Relaxed structures: Sb3Se2

In Sb3Se2, one Se atom in 14 was replaced by S, Te or I. All runs used one cell of 35 atoms, in which the atoms and the lattice relaxed.

Sb3Se2 (R-3m), relaxed in r2SCAN+D3(BJ):
{"group": "R-3m", "cell": {"a": 4.072, "c": 28.918}, "sites": [["Sb", "3a", 0, 0, 0], ["Sb", "6c", 0, 0, 0.1947], ["Se", "6c", 0, 0, 0.3901]]}

Sb3Se2 (R-3m), relaxed in rVV10:
{"group": "R-3m", "cell": {"a": 4.178, "c": 29.15}, "sites": [["Sb", "3a", 0, 0, 0], ["Sb", "6c", 0, 0, 0.1949], ["Se", "6c", 0, 0, 0.3909]]}

Sb3Se2 (R-3m), relaxed in r2SCAN+rVV10:
{"group": "R-3m", "cell": {"a": 4.076, "c": 28.975}, "sites": [["Sb", "3a", 0, 0, 0], ["Sb", "6c", 0, 0, 0.1947], ["Se", "6c", 0, 0, 0.3902]]}

Sb3Se2 (R-3m), relaxed in HSE06+D3(BJ):
{"group": "R-3m", "cell": {"a": 3.991, "c": 28.26}, "sites": [["Sb", "3a", 0, 0, 0], ["Sb", "6c", 0, 0, 0.1957], ["Se", "6c", 0, 0, 0.3918]]}

S substituting for Se in Sb3Se2 (R-3m), 1 in 14, relaxed in r2SCAN+D3(BJ):
{"group": "R3", "cell": {"a": 10.763, "c": 28.846}, "sites": [["S", "3a", 0, 0, 0.3298], ["Sb", "3a", 0, 0, 0.5198], ["Sb", "3a", 0, 0, 0.7142], ["Sb", "3a", 0, 0, 0.9101], ["Sb", "9b", 0.0463, 0.2327, 0.3805], ["Sb", "9b", 0.0473, 0.2387, 0.186], ["Sb", "9b", 0.048, 0.2383, 0.5761], ["Sb", "9b", 0.1424, 0.7133, 0.5203], ["Sb", "9b", 0.143, 0.7136, 0.909], ["Sb", "9b", 0.1449, 0.7175, 0.7137], ["Se", "3a", 0, 0, 0.1043], ["Se", "9b", 0.0476, 0.2385, 0.7704], ["Se", "9b", 0.0477, 0.2385, 0.99], ["Se", "9b", 0.1417, 0.7137, 0.3235], ["Se", "9b", 0.1432, 0.7141, 0.1044]]}

S substituting for Se in Sb3Se2 (R-3m), 1 in 14, relaxed in rVV10:
{"group": "R3", "cell": {"a": 11.045, "c": 29.063}, "sites": [["S", "3a", 0, 0, 0.3283], ["Sb", "3a", 0, 0, 0.5193], ["Sb", "3a", 0, 0, 0.7144], ["Sb", "3a", 0, 0, 0.9094], ["Sb", "9b", 0.0461, 0.2324, 0.3802], ["Sb", "9b", 0.0469, 0.2379, 0.1862], ["Sb", "9b", 0.0489, 0.2388, 0.5759], ["Sb", "9b", 0.1411, 0.7123, 0.5196], ["Sb", "9b", 0.1429, 0.7136, 0.9097], ["Sb", "9b", 0.1447, 0.7175, 0.714], ["Se", "3a", 0, 0, 0.1053], ["Se", "9b", 0.0467, 0.2387, 0.7712], ["Se", "9b", 0.048, 0.2387, 0.9895], ["Se", "9b", 0.1418, 0.7135, 0.3228], ["Se", "9b", 0.1432, 0.7144, 0.1053]]}

S substituting for Se in Sb3Se2 (R-3m), 1 in 14, relaxed in r2SCAN+rVV10:
{"group": "R3", "cell": {"a": 10.775, "c": 28.898}, "sites": [["S", "3a", 0, 0, 0.4726], ["Sb", "3a", 0, 0, 0.0531], ["Sb", "3a", 0, 0, 0.6626], ["Sb", "3a", 0, 0, 0.857], ["Sb", "9b", 0.0463, 0.2327, 0.5234], ["Sb", "9b", 0.0473, 0.2386, 0.3289], ["Sb", "9b", 0.048, 0.2382, 0.7189], ["Sb", "9b", 0.1424, 0.7132, 0.6632], ["Sb", "9b", 0.143, 0.7136, 0.0519], ["Sb", "9b", 0.1449, 0.7176, 0.8566], ["Se", "3a", 0, 0, 0.2472], ["Se", "9b", 0.0476, 0.2385, 0.9132], ["Se", "9b", 0.0477, 0.2385, 0.1328], ["Se", "9b", 0.1417, 0.7136, 0.4663], ["Se", "9b", 0.1432, 0.7141, 0.2473]]}

S substituting for Se in Sb3Se2 (R-3m), 1 in 14, relaxed in HSE06+D3(BJ):
{"group": "R3", "cell": {"a": 10.553, "c": 28.184}, "sites": [["S", "3a", 0, 0, 0.4702], ["Sb", "3a", 0, 0, 0.054], ["Sb", "3a", 0, 0, 0.6612], ["Sb", "3a", 0, 0, 0.8571], ["Sb", "9b", 0.0462, 0.2329, 0.5231], ["Sb", "9b", 0.0471, 0.2384, 0.3279], ["Sb", "9b", 0.0481, 0.2381, 0.7196], ["Sb", "9b", 0.1416, 0.7123, 0.6623], ["Sb", "9b", 0.1437, 0.7134, 0.0531], ["Sb", "9b", 0.1446, 0.7173, 0.8569], ["Se", "3a", 0, 0, 0.2489], ["Se", "9b", 0.0471, 0.2393, 0.9149], ["Se", "9b", 0.0479, 0.2387, 0.1313], ["Se", "9b", 0.1422, 0.7134, 0.4649], ["Se", "9b", 0.1429, 0.7142, 0.2489]]}

Te substituting for Se in Sb3Se2 (R-3m), 1 in 14, relaxed in r2SCAN+D3(BJ):
{"group": "R3", "cell": {"a": 10.805, "c": 29.076}, "sites": [["Sb", "3a", 0, 0, 0.5204], ["Sb", "3a", 0, 0, 0.7147], ["Sb", "3a", 0, 0, 0.9074], ["Sb", "9b", 0.0457, 0.238, 0.5753], ["Sb", "9b", 0.0489, 0.2388, 0.1856], ["Sb", "9b", 0.0516, 0.2464, 0.3826], ["Sb", "9b", 0.1401, 0.7083, 0.7147], ["Sb", "9b", 0.1422, 0.7155, 0.907], ["Sb", "9b", 0.1473, 0.7195, 0.5181], ["Se", "3a", 0, 0, 0.1043], ["Se", "9b", 0.0451, 0.2339, 0.7728], ["Se", "9b", 0.0485, 0.2368, 0.9925], ["Se", "9b", 0.1427, 0.714, 0.1044], ["Se", "9b", 0.1437, 0.7157, 0.3253], ["Te", "3a", 0, 0, 0.3185]]}

Te substituting for Se in Sb3Se2 (R-3m), 1 in 14, relaxed in rVV10:
{"group": "R3", "cell": {"a": 11.089, "c": 29.285}, "sites": [["Sb", "3a", 0, 0, 0.143], ["Sb", "3a", 0, 0, 0.337], ["Sb", "3a", 0, 0, 0.9482], ["Sb", "9b", 0.0422, 0.8069, 0.8094], ["Sb", "9b", 0.0489, 0.8089, 0.6169], ["Sb", "9b", 0.0533, 0.8149, 0.0051], ["Sb", "9b", 0.1377, 0.4203, 0.1411], ["Sb", "9b", 0.141, 0.4296, 0.9479], ["Sb", "9b", 0.1432, 0.4273, 0.3388], ["Se", "3a", 0, 0, 0.7521], ["Se", "9b", 0.0474, 0.8091, 0.4186], ["Se", "9b", 0.049, 0.8103, 0.1996], ["Se", "9b", 0.144, 0.4295, 0.5325], ["Se", "9b", 0.1464, 0.4318, 0.7506], ["Te", "3a", 0, 0, 0.5383]]}

Te substituting for Se in Sb3Se2 (R-3m), 1 in 14, relaxed in r2SCAN+rVV10:
{"group": "R3", "cell": {"a": 10.816, "c": 29.141}, "sites": [["Sb", "3a", 0, 0, 0.1426], ["Sb", "3a", 0, 0, 0.3367], ["Sb", "3a", 0, 0, 0.9499], ["Sb", "9b", 0.0419, 0.8067, 0.809], ["Sb", "9b", 0.0487, 0.8088, 0.617], ["Sb", "9b", 0.0526, 0.8138, 0.0058], ["Sb", "9b", 0.138, 0.4205, 0.1412], ["Sb", "9b", 0.141, 0.4284, 0.9486], ["Sb", "9b", 0.1434, 0.4279, 0.3384], ["Se", "3a", 0, 0, 0.7526], ["Se", "9b", 0.0475, 0.8096, 0.4194], ["Se", "9b", 0.0488, 0.8105, 0.1984], ["Se", "9b", 0.1447, 0.4297, 0.5312], ["Se", "9b", 0.1448, 0.4322, 0.751], ["Te", "3a", 0, 0, 0.5385]]}

Te substituting for Se in Sb3Se2 (R-3m), 1 in 14, relaxed in HSE06+D3(BJ):
{"group": "R3", "cell": {"a": 10.594, "c": 28.372}, "sites": [["Sb", "3a", 0, 0, 0.3768], ["Sb", "3a", 0, 0, 0.5716], ["Sb", "3a", 0, 0, 0.766], ["Sb", "9b", 0.0426, 0.8068, 0.2378], ["Sb", "9b", 0.0489, 0.8076, 0.0445], ["Sb", "9b", 0.0529, 0.8145, 0.4352], ["Sb", "9b", 0.1376, 0.4209, 0.5697], ["Sb", "9b", 0.141, 0.4283, 0.3758], ["Sb", "9b", 0.1433, 0.4279, 0.7677], ["Se", "3a", 0, 0, 0.1798], ["Se", "9b", 0.0476, 0.8098, 0.8463], ["Se", "9b", 0.0493, 0.8102, 0.6291], ["Se", "9b", 0.1436, 0.429, 0.9619], ["Se", "9b", 0.1476, 0.432, 0.1782], ["Te", "3a", 0, 0, 0.9672]]}

I substituting for Se in Sb3Se2 (R-3m), 1 in 14, relaxed in r2SCAN+D3(BJ):
{"group": "R3", "cell": {"a": 10.821, "c": 29.546}, "sites": [["I", "3a", 0, 0, 0.4627], ["Sb", "3a", 0, 0, 0.05], ["Sb", "3a", 0, 0, 0.6629], ["Sb", "3a", 0, 0, 0.8527], ["Sb", "9b", 0.0439, 0.2361, 0.7177], ["Sb", "9b", 0.0495, 0.2522, 0.5305], ["Sb", "9b", 0.0503, 0.2406, 0.3275], ["Sb", "9b", 0.1397, 0.7168, 0.0467], ["Sb", "9b", 0.1431, 0.7103, 0.8567], ["Sb", "9b", 0.1495, 0.7225, 0.6616], ["Se", "3a", 0, 0, 0.2459], ["Se", "9b", 0.0458, 0.2348, 0.1364], ["Se", "9b", 0.0488, 0.24, 0.9144], ["Se", "9b", 0.1421, 0.7147, 0.2485], ["Se", "9b", 0.1454, 0.7142, 0.4687]]}

I substituting for Se in Sb3Se2 (R-3m), 1 in 14, relaxed in rVV10:
{"group": "R3", "cell": {"a": 11.1, "c": 29.655}, "sites": [["I", "3a", 0, 0, 0.966], ["Sb", "3a", 0, 0, 0.3767], ["Sb", "3a", 0, 0, 0.5756], ["Sb", "3a", 0, 0, 0.7658], ["Sb", "9b", 0.0422, 0.8089, 0.2391], ["Sb", "9b", 0.0506, 0.8058, 0.0476], ["Sb", "9b", 0.0561, 0.817, 0.4329], ["Sb", "9b", 0.1305, 0.4129, 0.5654], ["Sb", "9b", 0.1417, 0.4315, 0.3765], ["Sb", "9b", 0.1434, 0.4261, 0.7672], ["Se", "3a", 0, 0, 0.1821], ["Se", "9b", 0.0476, 0.8082, 0.8467], ["Se", "9b", 0.049, 0.8118, 0.6281], ["Se", "9b", 0.1435, 0.4284, 0.1804], ["Se", "9b", 0.1442, 0.4307, 0.9608]]}

I substituting for Se in Sb3Se2 (R-3m), 1 in 14, relaxed in r2SCAN+rVV10:
{"group": "R3", "cell": {"a": 10.831, "c": 29.586}, "sites": [["I", "3a", 0, 0, 0.6801], ["Sb", "3a", 0, 0, 0.0929], ["Sb", "3a", 0, 0, 0.2902], ["Sb", "3a", 0, 0, 0.4799], ["Sb", "9b", 0.0435, 0.8096, 0.9528], ["Sb", "9b", 0.0502, 0.8063, 0.7629], ["Sb", "9b", 0.0559, 0.8161, 0.1479], ["Sb", "9b", 0.1306, 0.4143, 0.2791], ["Sb", "9b", 0.1411, 0.4306, 0.0918], ["Sb", "9b", 0.1431, 0.4261, 0.4821], ["Se", "3a", 0, 0, 0.8969], ["Se", "9b", 0.0477, 0.812, 0.3409], ["Se", "9b", 0.0481, 0.8088, 0.561], ["Se", "9b", 0.1424, 0.427, 0.8951], ["Se", "9b", 0.1443, 0.4317, 0.6731]]}

I substituting for Se in Sb3Se2 (R-3m), 1 in 14, relaxed in HSE06+D3(BJ):
{"group": "R3", "cell": {"a": 10.628, "c": 28.625}, "sites": [["I", "3a", 0, 0, 0.0341], ["Sb", "3a", 0, 0, 0.2335], ["Sb", "3a", 0, 0, 0.4242], ["Sb", "3a", 0, 0, 0.6241], ["Sb", "9b", 0.0439, 0.2356, 0.2908], ["Sb", "9b", 0.0502, 0.2402, 0.8987], ["Sb", "9b", 0.0509, 0.2528, 0.1017], ["Sb", "9b", 0.1386, 0.7169, 0.6198], ["Sb", "9b", 0.1429, 0.7103, 0.4274], ["Sb", "9b", 0.1506, 0.7226, 0.2327], ["Se", "3a", 0, 0, 0.8189], ["Se", "9b", 0.0456, 0.2357, 0.7049], ["Se", "9b", 0.0508, 0.238, 0.487], ["Se", "9b", 0.1415, 0.7136, 0.8212], ["Se", "9b", 0.144, 0.7157, 0.0377]]}
